Trigonal Sn7Ge3C2 from first principles

This crystal was derived from Sn7Ge3Si2 (P3m1; itself made from Sn by substitution) by replacing Si by C.

We optimised the atoms and lattice with plane-wave PBE in GPAW, keeping the symmetry. For comparison we relaxed it with the machine-learned potential MACE-MPA-0.

Computing times, on virtual CPUs of a shared server
Method | k-points | One run
PBE (GPAW) | 8×8×2 | 2.1 min on 6 CPUs
TPSS (VASP) | 8×8×2 | not given
MACE-MPA-0 | n/a | under 1 s on 1 CPU
One run is the wall time to compute the 12-atom cell from scratch, at fixed geometry with those k-points, plus any analysis of its bands, orbitals and charges, which differs between methods.

A machine-learned potential finds that this structure, once disturbed, distorts and gains at least 150 meV per atom. The density of states is a broadened average over interpolated bands, and can be 20% or more from the value at the Fermi level itself. The formation energy's elemental references include diamond-cubic C.

The crystal is trigonal, P3m1 (No. 156), with a = 4.334 Å, c = 21.189 Å. Its sites are C 1c (2/3, 1/3, 0.4761), 1c (2/3, 1/3, 0.5397); Ge 1a (0, 0, 0.1489), 1a (0, 0, 0.2666), 1b (1/3, 2/3, 0.4419); Sn 1c (2/3, 1/3, 0.1052), 1b (1/3, 2/3, 0.3119), 1a (0, 0, 0.5788), 1a (0, 0, 0.7193), 1b (1/3, 2/3, 0.7787), 1b (1/3, 2/3, 0.9126), 1c (2/3, 1/3, 0.9702).

Property | PBE | MACE-MPA-0
Formation energy (eV/atom) | 0.507 | 0.457
Volume per atom (Å³) | 28.72 | 27.74
Density of states within 0.4 eV of E_F (states/eV per atom) | 0.29 | n/a

It has no band gap in PBE, and the states at the Fermi level are mainly Sn p and C p.

At 0 K, MACE-MPA-0 finds it unstable, with imaginary vibration at the zone centre (down to 212i cm⁻¹). In PBE it is unstable against its elements.